Computed properties of Y2InP (R-3m)

Y2InP was modelled from Y2InN (R-3m) by replacing N by P.

Method
The geometry is from r2SCAN (our DFT code, 500 eV cutoff) under symmetry constraints. Values from PBEsol (our DFT code) follow a separate relaxation.

Computing times, on virtual CPUs of a shared AMD EPYC server
Method | k-points | One run
r2SCAN (our DFT code) | 12×12×12 | 64 s on 1 CPU
PBEsol (our DFT code) | 12×12×12 | 42 s on 1 CPU
LAK (VASP) | 12×12×12 | not given
HSE06 (our DFT code) | 10×10×10 | 38 s on 8 CPUs
One run is the wall time to compute the 4-atom cell from scratch, at fixed geometry with those k-points, plus any analysis of its bands, orbitals and charges, which differs between methods.

The formation energy's elemental references include orthorhombic P. The plasma energy is the unscreened one, from the bands' slopes on the Fermi surface, which was sampled on a fine grid of its own, and not on the k-mesh. It is not the plasmon's energy, which is shifted by transitions between bands. Among metals that have been measured, Drude fits to optical data mostly come within 10% of such values for simple and noble metals. They are up to about 40% lower for transition metals and their compounds, and lower still for strongly correlated ones. The mean over directions is a root mean square. The resistivity is only the part that phonons cause in a perfect, ordered crystal, by the Boltzmann equation with harmonic phonons and no thermal expansion. In tests, half of 74 compounds measured 1.1 to 2 times r2SCAN's value, or 1.2 to 2.1 times PBEsol's, in part from their defects. A quarter measured more, carbides often several times as much, and a few about a third less than was computed. The mean over directions is the inverse of the mean conductivity, and is near a polycrystal's value.

Structure
The crystal is trigonal (R-3m). Its primitive cell in fractional coordinates:
a, b, c = 3.919, 3.919, 8.229 Å; α, β, γ = 103.78°, 103.78°, 60°
P 0.5 0.5 0.5
Y 0.2345 0.2345 0.7035
Y 0.7655 0.7655 0.2965
In 0 0 0

Stability
At 0 K, r2SCAN finds an imaginary vibration in a supercell of 256 atoms, which may only come from too few k-points, though PBEsol finds no imaginary vibration in a supercell of 256 atoms.

Properties
Property | r2SCAN | PBEsol
Formation energy (eV/atom) | −1.194 | −1.059
Volume per atom (Å³) | 26.31 | 25.26
Resistivity from phonons at 300 K (mean over directions), in μΩ cm | n/a | 53.4
Drude plasma energy (mean over directions), in eV | 3.92 | 3.70

It has no band gap in r2SCAN, and the states at the Fermi level are mainly Y d and In p. It has none in HSE06 either.